Computed properties of ScSb3STe5 (Pm)

This crystal was modelled from BiSb3STe5 (Pm; itself made from Sb2Te3 by substitution) by replacing Bi by Sc.

Method
We optimised the atoms and lattice with plane-wave r2SCAN+D3(BJ) in our DFT code, keeping the symmetry. For comparison we relaxed it with the hybrid HSE06+D3(BJ) (our DFT code) and rVV10 (our DFT code).

Computing times, on virtual CPUs of a shared Intel Xeon server
Method | k-points | One run
r2SCAN+D3(BJ) (our DFT code) | 4×6×3 | 3.7 min on 2 CPUs
rVV10 (our DFT code) | 4×6×3 | 3.6 min on 1 CPU
r2SCAN+D3(BJ)-ATM+SOC (our DFT code) | 4×6×3 | 6.4 min on 2 CPUs
HISS (our DFT code) | 2×3×2 | 3.7 min on 1 CPU
HSE06+D3(BJ) (our DFT code) | 2×4×2 | 3.4 min on 2 CPUs
HSE06+D3(BJ) (VASP) | 2×3×2 | not given
One run is the wall time to compute the 10-atom cell from scratch, at fixed geometry with those k-points, plus any analysis of its bands, orbitals and charges, which differs between methods. Semilocal runs correct the energies, forces and stresses of HSE06+D3(BJ) (our DFT code) for a coarse k-mesh, and a single run's time leaves them out.

Spin-orbit coupling is left out of the properties listed below, though the crystal holds Sb and Te. The formation energy's elemental references include the S8 molecule. HSE06+D3(BJ) (our DFT code): In tests on layered crystals, this functional made a layer's own lattice about 1% too small, and put the layers about 3% too close. The HSE06+D3(BJ) k-mesh is coarse, which can put its gap about 0.05 eV off.

Properties
Property | Method and value
Band gap (eV) | r2SCAN+D3(BJ) gives 0.51, HSE06+D3(BJ) gives 0.44, rVV10 gives 0.33
Formation energy (eV/atom) | r2SCAN+D3(BJ) gives −0.518, HSE06+D3(BJ) gives −0.522, rVV10 gives −0.449
Volume per atom (Å³) | r2SCAN+D3(BJ) gives 31.08, HSE06+D3(BJ) gives 28.64, rVV10 gives 32.00
Bulk modulus (GPa) | rVV10 gives 31

In r2SCAN+D3(BJ) the gap is indirect; the valence edge is mainly Te p; the conduction edge is mainly Sb p and Te p. The hybrid HISS in our DFT code disagrees on the band gap, giving 0.80 eV.

Stability
At 0 K, r2SCAN+D3(BJ) finds no imaginary vibration at the zone centre.

Structure
data_ScSb3STe5
_symmetry_space_group_name_H-M 'Pm'
_symmetry_Int_Tables_number 6
_cell_length_a 7.352
_cell_length_b 4.13
_cell_length_c 10.54
_cell_angle_alpha 90
_cell_angle_beta 103.76
_cell_angle_gamma 90
loop_
_atom_site_label
_atom_site_fract_x
_atom_site_fract_y
_atom_site_fract_z
S1 0.0338 0 0.9821
Sb1 0.5923 0 0.7937
Sb2 0.37 0 0.1701
Sb3 0.902 0.5 0.1944
Te1 0.777 0 0.3464
Te2 0.2079 0 0.6682
Te3 0.2809 0.5 0.355
Te4 0.7383 0.5 0.6496
Te5 0.492 0.5 0.9948
Sc1 0.1057 0.5 0.8457